Relaxed structures: La3YO6

Biaxial strain was applied to La3YO6 in the (001) plane. Positive strain is tensile. Indices refer to the conventional cell of the ordered crystal (Pm). On the hexagonal axes of the simpler crystal in which Y and La aren't told apart, (001) is of the type {10-10}. The atoms and the rest of the lattice relaxed, so that the only stress is the imposed one.

La3YO6 (Pm), relaxed in BLYP (SIESTA):
{"group": "Pm", "cell": {"a": 6.265, "b": 3.973, "c": 6.747, "beta": 91.13}, "sites": [["La", "1a", 0.2452, 0, 0.3363], ["La", "1b", 0.2331, 0.5, 0.8251], ["La", "1b", 0.7503, 0.5, 0.1702], ["O", "1a", 0.3653, 0, 0.6737], ["O", "1a", 0.6543, 0, 0.3511], ["O", "1a", 0.9869, 0, 0.9878], ["O", "1b", 0.0198, 0.5, 0.4958], ["O", "1b", 0.3594, 0.5, 0.1637], ["O", "1b", 0.6559, 0.5, 0.8179], ["Y", "1a", 0.7297, 0, 0.6784]]}

La3YO6 (Pm), -0.5% biaxial strain in the (001) plane, relaxed in r2SCAN (VASP):
{"group": "Pm", "cell": {"a": 6.016, "b": 3.859, "c": 6.734, "beta": 90.13}, "sites": [["La", "1a", 0.2423, 0, 0.6572], ["La", "1b", 0.2367, 0.5, 0.1707], ["La", "1b", 0.7527, 0.5, 0.8381], ["O", "1a", 0.3665, 0, 0.3324], ["O", "1a", 0.6585, 0, 0.6538], ["O", "1a", 0.9879, 0, 0.0173], ["O", "1b", 0.009, 0.5, 0.4898], ["O", "1b", 0.3527, 0.5, 0.8331], ["O", "1b", 0.6534, 0.5, 0.1785], ["Y", "1a", 0.7405, 0, 0.3293]]}

La3YO6 (Pm), -0.5% biaxial strain in the (001) plane, relaxed in PBEsol (VASP):
{"group": "Pm", "cell": {"a": 5.937, "b": 3.833, "c": 6.692, "beta": 90.14}, "sites": [["La", "1a", 0.2413, 0, 0.6575], ["La", "1b", 0.2359, 0.5, 0.1706], ["La", "1b", 0.7536, 0.5, 0.8381], ["O", "1a", 0.3659, 0, 0.3322], ["O", "1a", 0.6579, 0, 0.6539], ["O", "1a", 0.9884, 0, 0.0163], ["O", "1b", 0.0096, 0.5, 0.4903], ["O", "1b", 0.353, 0.5, 0.8334], ["O", "1b", 0.6536, 0.5, 0.1784], ["Y", "1a", 0.7407, 0, 0.3294]]}

La3YO6 (Pm), -0.5% biaxial strain in the (001) plane, relaxed in BLYP (SIESTA):
{"group": "Pm", "cell": {"a": 6.234, "b": 3.954, "c": 6.782, "beta": 90.7}, "sites": [["La", "1a", 0.2444, 0, 0.3384], ["La", "1b", 0.2335, 0.5, 0.8266], ["La", "1b", 0.7503, 0.5, 0.1676], ["O", "1a", 0.3658, 0, 0.6724], ["O", "1a", 0.655, 0, 0.3503], ["O", "1a", 0.9875, 0, 0.9875], ["O", "1b", 0.018, 0.5, 0.4991], ["O", "1b", 0.3581, 0.5, 0.164], ["O", "1b", 0.6558, 0.5, 0.8183], ["Y", "1a", 0.7315, 0, 0.6757]]}

La3YO6 (Pm), -1% biaxial strain in the (001) plane, relaxed in r2SCAN (VASP):
{"group": "Pm", "cell": {"a": 5.985, "b": 3.839, "c": 6.777, "beta": 90.48}, "sites": [["La", "1a", 0.2418, 0, 0.655], ["La", "1b", 0.2368, 0.5, 0.1696], ["La", "1b", 0.7528, 0.5, 0.8405], ["O", "1a", 0.3668, 0, 0.3337], ["O", "1a", 0.6599, 0, 0.654], ["O", "1a", 0.9875, 0, 0.0184], ["O", "1b", 0.0084, 0.5, 0.4869], ["O", "1b", 0.3512, 0.5, 0.8332], ["O", "1b", 0.653, 0.5, 0.1778], ["Y", "1a", 0.7417, 0, 0.331]]}

La3YO6 (Pm), -1% biaxial strain in the (001) plane, relaxed in PBEsol (VASP):
{"group": "Pm", "cell": {"a": 5.906, "b": 3.814, "c": 6.734, "beta": 90.46}, "sites": [["La", "1a", 0.2408, 0, 0.6553], ["La", "1b", 0.236, 0.5, 0.1695], ["La", "1b", 0.7537, 0.5, 0.8404], ["O", "1a", 0.3661, 0, 0.3335], ["O", "1a", 0.6594, 0, 0.6541], ["O", "1a", 0.9879, 0, 0.0175], ["O", "1b", 0.0092, 0.5, 0.4876], ["O", "1b", 0.3515, 0.5, 0.8335], ["O", "1b", 0.6534, 0.5, 0.1777], ["Y", "1a", 0.742, 0, 0.331]]}

La3YO6 (Pm), -1% biaxial strain in the (001) plane, relaxed in BLYP (SIESTA):
{"group": "Pm", "cell": {"a": 6.201, "b": 3.934, "c": 6.825, "beta": 90.16}, "sites": [["La", "1a", 0.2437, 0, 0.3413], ["La", "1b", 0.2344, 0.5, 0.8283], ["La", "1b", 0.7501, 0.5, 0.1642], ["O", "1a", 0.3664, 0, 0.6711], ["O", "1a", 0.6561, 0, 0.3493], ["O", "1a", 0.9874, 0, 0.9871], ["O", "1b", 0.0164, 0.5, 0.5034], ["O", "1b", 0.3566, 0.5, 0.1644], ["O", "1b", 0.6554, 0.5, 0.8184], ["Y", "1a", 0.7334, 0, 0.6725]]}

La3YO6 (Pm), -1.5% biaxial strain in the (001) plane, relaxed in r2SCAN (VASP):
{"group": "Pm", "cell": {"a": 5.954, "b": 3.82, "c": 6.82, "beta": 90.79}, "sites": [["La", "1a", 0.2413, 0, 0.6529], ["La", "1b", 0.2368, 0.5, 0.1684], ["La", "1b", 0.7529, 0.5, 0.8427], ["O", "1a", 0.367, 0, 0.3349], ["O", "1a", 0.6614, 0, 0.6542], ["O", "1a", 0.9872, 0, 0.0193], ["O", "1b", 0.008, 0.5, 0.4844], ["O", "1b", 0.3498, 0.5, 0.8333], ["O", "1b", 0.6528, 0.5, 0.1771], ["Y", "1a", 0.7428, 0, 0.3327]]}

La3YO6 (Pm), -1.5% biaxial strain in the (001) plane, relaxed in PBEsol (VASP):
{"group": "Pm", "cell": {"a": 5.876, "b": 3.795, "c": 6.777, "beta": 90.76}, "sites": [["La", "1a", 0.2403, 0, 0.6533], ["La", "1b", 0.236, 0.5, 0.1684], ["La", "1b", 0.7539, 0.5, 0.8425], ["O", "1a", 0.3662, 0, 0.3346], ["O", "1a", 0.6607, 0, 0.6541], ["O", "1a", 0.9876, 0, 0.0183], ["O", "1b", 0.0088, 0.5, 0.4852], ["O", "1b", 0.3502, 0.5, 0.8337], ["O", "1b", 0.6534, 0.5, 0.1771], ["Y", "1a", 0.743, 0, 0.3327]]}

La3YO6 (Pm), -1.5% biaxial strain in the (001) plane, relaxed in BLYP (SIESTA):
{"group": "Pm", "cell": {"a": 6.17, "b": 3.915, "c": 6.868, "beta": 90.27}, "sites": [["La", "1a", 0.2431, 0, 0.6566], ["La", "1b", 0.235, 0.5, 0.1703], ["La", "1b", 0.75, 0.5, 0.8387], ["O", "1a", 0.3668, 0, 0.3303], ["O", "1a", 0.6572, 0, 0.6513], ["O", "1a", 0.9876, 0, 0.0129], ["O", "1b", 0.0152, 0.5, 0.4931], ["O", "1b", 0.3552, 0.5, 0.8355], ["O", "1b", 0.6551, 0.5, 0.1812], ["Y", "1a", 0.7349, 0, 0.3302]]}

La3YO6 (Pm), -1.5% biaxial strain in the (001) plane, other dimensions held, relaxed in r2SCAN (VASP):
{"group": "Pm", "cell": {"a": 5.955, "b": 3.82, "c": 6.693, "beta": 90.21}, "sites": [["La", "1a", 0.2404, 0, 0.3418], ["La", "1b", 0.2364, 0.5, 0.8295], ["La", "1b", 0.7546, 0.5, 0.1624], ["O", "1a", 0.3665, 0, 0.6666], ["O", "1a", 0.6581, 0, 0.3458], ["O", "1a", 0.9898, 0, 0.9834], ["O", "1b", 0.0053, 0.5, 0.5109], ["O", "1b", 0.3521, 0.5, 0.1671], ["O", "1b", 0.654, 0.5, 0.8224], ["Y", "1a", 0.7429, 0, 0.6701]]}

La3YO6 (Pm), -1.5% biaxial strain in the (001) plane, other dimensions held, relaxed in PBEsol (VASP):
{"group": "Pm", "cell": {"a": 5.877, "b": 3.795, "c": 6.653, "beta": 90.17}, "sites": [["La", "1a", 0.2393, 0, 0.3417], ["La", "1b", 0.2356, 0.5, 0.8296], ["La", "1b", 0.7554, 0.5, 0.1623], ["O", "1a", 0.366, 0, 0.6667], ["O", "1a", 0.6577, 0, 0.3457], ["O", "1a", 0.9901, 0, 0.984], ["O", "1b", 0.006, 0.5, 0.5106], ["O", "1b", 0.3524, 0.5, 0.1669], ["O", "1b", 0.6542, 0.5, 0.8225], ["Y", "1a", 0.7432, 0, 0.67]]}

La3YO6 (Pm), -1.5% biaxial strain in the (001) plane, other dimensions held, relaxed in BLYP (SIESTA):
{"group": "Pm", "cell": {"a": 6.171, "b": 3.915, "c": 6.746, "beta": 91.15}, "sites": [["La", "1a", 0.2433, 0, 0.3379], ["La", "1b", 0.2338, 0.5, 0.8269], ["La", "1b", 0.7518, 0.5, 0.1674], ["O", "1a", 0.3664, 0, 0.6713], ["O", "1a", 0.6546, 0, 0.3491], ["O", "1a", 0.9892, 0, 0.9877], ["O", "1b", 0.0129, 0.5, 0.5014], ["O", "1b", 0.3569, 0.5, 0.1649], ["O", "1b", 0.656, 0.5, 0.819], ["Y", "1a", 0.7351, 0, 0.6746]]}
